ScGa2Al3N6 (P3m1)

ScGa2Al3N6 was derived from InGa2Al3N6 (P3m1; itself made from AlN by substitution) by replacing In by Sc.

How was it computed?
The geometry is from PBEsol (Quantum ESPRESSO, 50 Ry cutoff) under symmetry constraints. Single-point runs followed with r2SCAN (VASP). Values from the machine-learned potential PET-OMAD-S follow a separate relaxation.

Computing times, on virtual CPUs of a shared server
Method | k-points | One run
PBEsol (Quantum ESPRESSO) | 9×9×2 | 1.7 min on 8 CPUs
r2SCAN (VASP) | 9×9×2 | not given
PET-OMAD-S | n/a | under 1 s on 1 CPU
One run is the wall time to compute the 12-atom cell from scratch, at fixed geometry with those k-points, plus any analysis of its bands, orbitals and charges, which differs between methods.

Where are the atoms?
data_ScGa2Al3N6
_symmetry_space_group_name_H-M 'P3m1'
_symmetry_Int_Tables_number 156
_cell_length_a 3.192
_cell_length_b 3.192
_cell_length_c 15.468
_cell_angle_alpha 90
_cell_angle_beta 90
_cell_angle_gamma 120
loop_
_atom_site_label
_atom_site_fract_x
_atom_site_fract_y
_atom_site_fract_z
N1 0.6667 0.3333 0.2806
N2 0.3333 0.6667 0.1233
N3 0.6667 0.3333 0.6372
N4 0.3333 0.6667 0.4684
N5 0.6667 0.3333 0.955
N6 0.3333 0.6667 0.7956
Al1 0.6667 0.3333 0.1588
Al2 0.3333 0.6667 0.6727
Al3 0.6667 0.3333 0.8319
Ga1 0.6667 0.3333 0.5098
Ga2 0.3333 0.6667 0.996
Sc1 0.3333 0.6667 0.3309

What does the calculation predict?
Property | Method and value
Band gap (eV) | PBEsol gives 2.77, r2SCAN gives 3.20
Formation energy (eV/atom) | PBEsol gives −1.201, PET-OMAD-S gives −1.204
Volume per atom (Å³) | PBEsol gives 11.37, PET-OMAD-S gives 11.37
Bulk modulus (GPa) | PET-OMAD-S gives 180

In PBEsol the gap is indirect; the valence edge is mainly N p; the conduction edge is mainly Sc d.

What is known of its stability?
At 0 K, PET-OMAD-S finds no imaginary vibration in a supercell of 48 atoms.